Crystal record: NaBiS2 (Cm)

NaBiS2 was built from RbBiS2 (R3m) by replacing Rb by Na, then rearranging the Na and Bi atoms into a pattern of space group Cm.

Method
HSE06: hybrid DFT (VASP), gave the structure
r2SCAN: meta-GGA DFT (VASP), relaxed for itself

Computing times, on virtual CPUs of a shared Intel Xeon server
Method | k-points | One run
HSE06 (VASP) | 2×2×2 | 5.8 min on 8 CPUs
r2SCAN (VASP) | 4×4×4 | 5.1 min on 4 CPUs
mBEEF (VASP) | 4×4×4 | 4.2 min on 4 CPUs
r2SCANh (VASP) | 2×2×2 | 3.4 min on 12 CPUs
One run is the wall time to compute the 16-atom cell from scratch, at fixed geometry with those k-points, plus any analysis of its bands, orbitals and charges, which differs between methods. Semilocal runs correct the energies, forces and stresses of HSE06 (VASP) for a coarse k-mesh, and a single run's time leaves them out.

Spin-orbit coupling is left out of the properties listed below, though the crystal holds Bi. The formation energy's elemental references include the S8 molecule. The HSE06 k-mesh is coarse, which can put its gap about 0.05 eV off.

Structure
The crystal is monoclinic (Cm). Its primitive cell in extended XYZ format, in Å:
16
Lattice="-3.9634 -6.936 0.0066 -3.9634 6.936 -0.0066 0 -4.6172 -7.1519" pbc="T T T"
S -1.942 -5.86 -5.328
S -3.963 -2.256 -5.364
S -3.963 -9.058 -5.405
S -5.984 -5.86 -5.328
S -5.854 -1.18 -1.738
S -3.963 -4.503 -1.666
S -3.963 2.195 -1.796
S -2.073 -1.18 -1.738
Na -3.963 -11.51 -7.086
Na -3.963 -6.852 -3.534
Na -5.871 -3.499 -3.649
Na -2.056 -3.499 -3.649
Bi -5.833 -8.093 -7.116
Bi -2.094 -8.093 -7.116
Bi -3.963 -0.038 -0.387
Bi -3.963 -0.011 -3.974

Stability
At 0 K, the machine-learned potential PET-OMAD-S finds no imaginary vibration at the zone centre. In HSE06 another ordering, of space group R3m, lies 75 meV/atom lower.

Properties
Band gap (eV): HSE06 gives 1.77, r2SCAN gives 1.38
Formation energy (eV/atom): HSE06 gives −0.659, r2SCAN gives −0.768
Volume per atom (Å³): HSE06 gives 24.59, r2SCAN gives 24.38

In HSE06 the gap is indirect; the conduction edge is mainly Bi p and S p.

Experiment
A sample of this composition has been made, with a cell that fits Fm-3m (quoted by Suzuki et al., 2020).